Relaxed structures: MgCdSSe

Hydrostatic pressure was applied to MgCdSSe. The atoms and the lattice relaxed at each pressure.

MgCdSSe (Pmm2), relaxed in r2SCAN (VASP):
{"group": "Pmm2", "cell": {"a": 4.173, "b": 4.193, "c": 5.868}, "sites": [["Cd", "1a", 0, 0, 0.9877], ["Mg", "1d", 0.5, 0.5, 0.513], ["S", "1b", 0, 0.5, 0.7363], ["Se", "1c", 0.5, 0, 0.263]]}

MgCdSSe (Pmm2), relaxed in AM05 (Quantum ESPRESSO):
{"group": "Pmm2", "cell": {"a": 4.175, "b": 4.183, "c": 5.846}, "sites": [["Cd", "1a", 0, 0, 0.9877], ["Mg", "1d", 0.5, 0.5, 0.5137], ["S", "1b", 0, 0.5, 0.7389], ["Se", "1c", 0.5, 0, 0.2597]]}

MgCdSSe (Pmm2), relaxed in vdW-DF-cx (SIESTA):
{"group": "Pmm2", "cell": {"a": 4.204, "b": 4.216, "c": 5.876}, "sites": [["Cd", "1a", 0, 0, 0.9873], ["Mg", "1d", 0.5, 0.5, 0.5132], ["S", "1b", 0, 0.5, 0.7395], ["Se", "1c", 0.5, 0, 0.26]]}

MgCdSSe (Pmm2), at 0.5 GPa, relaxed in r2SCAN (VASP):
{"group": "Pmm2", "cell": {"a": 4.162, "b": 4.182, "c": 5.848}, "sites": [["Cd", "1a", 0, 0, 0.9876], ["Mg", "1d", 0.5, 0.5, 0.5131], ["S", "1b", 0, 0.5, 0.7362], ["Se", "1c", 0.5, 0, 0.2632]]}

MgCdSSe (Pmm2), at 0.5 GPa, relaxed in PBEsol (VASP):
{"group": "Pmm2", "cell": {"a": 4.155, "b": 4.162, "c": 5.804}, "sites": [["Cd", "1a", 0, 0, 0.9874], ["Mg", "1d", 0.5, 0.5, 0.514], ["S", "1b", 0, 0.5, 0.7383], ["Se", "1c", 0.5, 0, 0.2604]]}

MgCdSSe (Pmm2), at 0.5 GPa, relaxed in AM05 (Quantum ESPRESSO):
{"group": "Pmm2", "cell": {"a": 4.164, "b": 4.171, "c": 5.824}, "sites": [["Cd", "1a", 0, 0, 0.9876], ["Mg", "1d", 0.5, 0.5, 0.5138], ["S", "1b", 0, 0.5, 0.7387], ["Se", "1c", 0.5, 0, 0.2599]]}

MgCdSSe (Pmm2), at 0.5 GPa, relaxed in vdW-DF-cx (SIESTA):
{"group": "Pmm2", "cell": {"a": 4.193, "b": 4.204, "c": 5.85}, "sites": [["Cd", "1a", 0, 0, 0.9871], ["Mg", "1d", 0.5, 0.5, 0.5133], ["S", "1b", 0, 0.5, 0.7393], ["Se", "1c", 0.5, 0, 0.2602]]}

MgCdSSe (Pmm2), at 1 GPa, relaxed in r2SCAN (VASP):
{"group": "Pmm2", "cell": {"a": 4.151, "b": 4.171, "c": 5.828}, "sites": [["Cd", "1a", 0, 0, 0.9875], ["Mg", "1d", 0.5, 0.5, 0.5131], ["S", "1b", 0, 0.5, 0.736], ["Se", "1c", 0.5, 0, 0.2634]]}

MgCdSSe (Pmm2), at 1 GPa, relaxed in PBEsol (VASP):
{"group": "Pmm2", "cell": {"a": 4.145, "b": 4.152, "c": 5.783}, "sites": [["Cd", "1a", 0, 0, 0.9873], ["Mg", "1d", 0.5, 0.5, 0.514], ["S", "1b", 0, 0.5, 0.7381], ["Se", "1c", 0.5, 0, 0.2606]]}

MgCdSSe (Pmm2), at 1 GPa, relaxed in AM05 (Quantum ESPRESSO):
{"group": "Pmm2", "cell": {"a": 4.153, "b": 4.159, "c": 5.802}, "sites": [["Cd", "1a", 0, 0, 0.9875], ["Mg", "1d", 0.5, 0.5, 0.5139], ["S", "1b", 0, 0.5, 0.7385], ["Se", "1c", 0.5, 0, 0.2601]]}

MgCdSSe (Pmm2), at 1 GPa, relaxed in vdW-DF-cx (SIESTA):
{"group": "Pmm2", "cell": {"a": 4.183, "b": 4.193, "c": 5.825}, "sites": [["Cd", "1a", 0, 0, 0.987], ["Mg", "1d", 0.5, 0.5, 0.5135], ["S", "1b", 0, 0.5, 0.7391], ["Se", "1c", 0.5, 0, 0.2604]]}

MgCdSSe (Pmm2), at 1.5 GPa, relaxed in r2SCAN (VASP):
{"group": "Pmm2", "cell": {"a": 4.141, "b": 4.161, "c": 5.808}, "sites": [["Cd", "1a", 0, 0, 0.9874], ["Mg", "1d", 0.5, 0.5, 0.5132], ["S", "1b", 0, 0.5, 0.7359], ["Se", "1c", 0.5, 0, 0.2636]]}

MgCdSSe (Pmm2), at 1.5 GPa, relaxed in PBEsol (VASP):
{"group": "Pmm2", "cell": {"a": 4.135, "b": 4.142, "c": 5.762}, "sites": [["Cd", "1a", 0, 0, 0.9872], ["Mg", "1d", 0.5, 0.5, 0.5141], ["S", "1b", 0, 0.5, 0.7379], ["Se", "1c", 0.5, 0, 0.2608]]}

MgCdSSe (Pmm2), at 1.5 GPa, relaxed in AM05 (Quantum ESPRESSO):
{"group": "Pmm2", "cell": {"a": 4.142, "b": 4.149, "c": 5.781}, "sites": [["Cd", "1a", 0, 0, 0.9874], ["Mg", "1d", 0.5, 0.5, 0.514], ["S", "1b", 0, 0.5, 0.7383], ["Se", "1c", 0.5, 0, 0.2603]]}

MgCdSSe (Pmm2), at 1.5 GPa, relaxed in vdW-DF-cx (SIESTA):
{"group": "Pmm2", "cell": {"a": 4.174, "b": 4.183, "c": 5.803}, "sites": [["Cd", "1a", 0, 0, 0.987], ["Mg", "1d", 0.5, 0.5, 0.5135], ["S", "1b", 0, 0.5, 0.7388], ["Se", "1c", 0.5, 0, 0.2607]]}
